Trigonal Ta3C2 from first principles

Ta3C2 was derived from Zr3C2 (R3m; itself made from Hf3N2 by substitution) by replacing Zr by Ta.

Method
Structure relaxed by PBE in the program VASP. Relaxed separately: the machine-learned potential PET-OMAD-S, SCAN (VASP) and LDA (Quantum ESPRESSO).

Computing times, on virtual CPUs of a shared server
Method | k-points | One run
PBE (VASP) | 12×12×12 | not given
LDA (Quantum ESPRESSO) | 12×12×12 | 2.3 min on 8 CPUs
SCAN (VASP) | 12×12×12 | not given
PET-OMAD-S | n/a | under 1 s on 1 CPU
One run is the wall time to compute the 5-atom cell from scratch, at fixed geometry with those k-points, plus any analysis of its bands, orbitals and charges, which differs between methods.

The density of states is a broadened average over interpolated bands, and can be 20% or more from the value at the Fermi level itself. The formation energy's elemental references include diamond-cubic C.

Structure
The crystal is trigonal (R3m). Its primitive cell in extended XYZ format, in Å:
5
Lattice="1.57 2.7194 0 -1.57 2.7194 0 0 -1.8129 7.5784" pbc="T T T"
C 0 1.813 6.406
C 0 1.813 3.686
Ta 0 0 0.013
Ta 0 0 5.064
Ta 0 3.626 2.513

Properties
Formation energy (eV/atom): PBE gives −0.559, PET-OMAD-S gives −0.597, SCAN gives −0.541, LDA gives −0.604
Volume per atom (Å³): PBE gives 12.94, PET-OMAD-S gives 12.59, SCAN gives 12.61, LDA gives 12.31
Bulk modulus (GPa): PBE gives 270, PET-OMAD-S gives 248
Density of states at E_F (states/eV per atom): PBE gives 0.43, SCAN gives 0.39, LDA gives 0.42
Shear modulus (GPa): PBE gives 135, PET-OMAD-S gives 85
Debye temperature from elasticity (K): PBE gives 430, PET-OMAD-S gives 343
Highest phonon at Γ (cm⁻¹): PBE gives 648, PET-OMAD-S gives 687

It has no band gap in PBE, and the states at the Fermi level are mainly Ta d.

Experiment
A sample of this composition has been made, with a cell that fits R-3m (Gusev et al., 2007).

Stability
At 0 K, PBE finds no imaginary vibration at the zone centre.